SnCdSeTe (Pmc21)

This crystal was built from SnGeSeTe (Pmc21; itself made from GeSe by substitution) by replacing Ge by Cd.

How was it computed?
The geometry is from rVV10 (our DFT code, 420 eV cutoff) under symmetry constraints. Values from r2SCAN+rVV10 (our DFT code) and SCAN+rVV10 (VASP) follow a separate relaxation.

Computing times, on virtual CPUs of a shared AMD EPYC server
Method | k-points | One run
rVV10 (our DFT code) | 8×7×3 | 84 s on 1 CPU
r2SCAN+rVV10 (our DFT code) | 8×7×3 | 69 s on 1 CPU
SCAN+rVV10 (VASP) | 8×7×3 | not given
HSE06 (our DFT code) | 5×4×2 | 91 s on 2 CPUs
HSEsol (VASP) | 5×4×2 | not given
One run is the wall time to compute the 8-atom cell from scratch, at fixed geometry with those k-points, plus any analysis of its bands, orbitals and charges, which differs between methods.

An atom moved by 1.2 Å as the cell relaxed, so its bonds may not be those that it was built with. A machine-learned potential finds that this structure, once disturbed, distorts and gains at least 14 meV per atom. The relaxed crystal lies within 0.1 Å of the higher symmetry Pmma. In a test of crystals so near a higher symmetry, about one in twenty had stopped over 1 meV per atom short of its minimum. rVV10: This metal's shear constants change too much with the k-mesh or smearing to give. SCAN+rVV10 is the meta-GGA SCAN with nonlocal correlation for dispersion forces. The density of states is a broadened average over interpolated bands, and can be 20% or more from the value at the Fermi level itself. The geometry comes from the rVV10 functional, which tends to make lattice constants too large, by up to about 3%.

Where are the atoms?
data_SnCdSeTe
_symmetry_space_group_name_H-M 'Pmc21'
_symmetry_Int_Tables_number 26
_cell_length_a 4.455
_cell_length_b 4.484
_cell_length_c 11.925
_cell_angle_alpha 90
_cell_angle_beta 90
_cell_angle_gamma 90
loop_
_atom_site_label
_atom_site_fract_x
_atom_site_fract_y
_atom_site_fract_z
Cd1 0 0.1346 0.1248
Se1 0.5 0.5073 0.1263
Sn1 0.5 0.5005 0.3736
Te1 0 0.0012 0.8753

What does the calculation predict?
Property | Method and value
Formation energy (eV/atom) | rVV10 gives −0.348, r2SCAN+rVV10 gives −0.406, SCAN+rVV10 gives −0.342
Volume per atom (Å³) | rVV10 gives 29.77, r2SCAN+rVV10 gives 27.91, SCAN+rVV10 gives 27.89
Bulk modulus (GPa) | rVV10 gives 29, r2SCAN+rVV10 gives 35
Density of states at E_F (states/eV per atom) | rVV10 gives 0.16, r2SCAN+rVV10 gives 0.13, SCAN+rVV10 gives 0.16

It has no band gap in rVV10.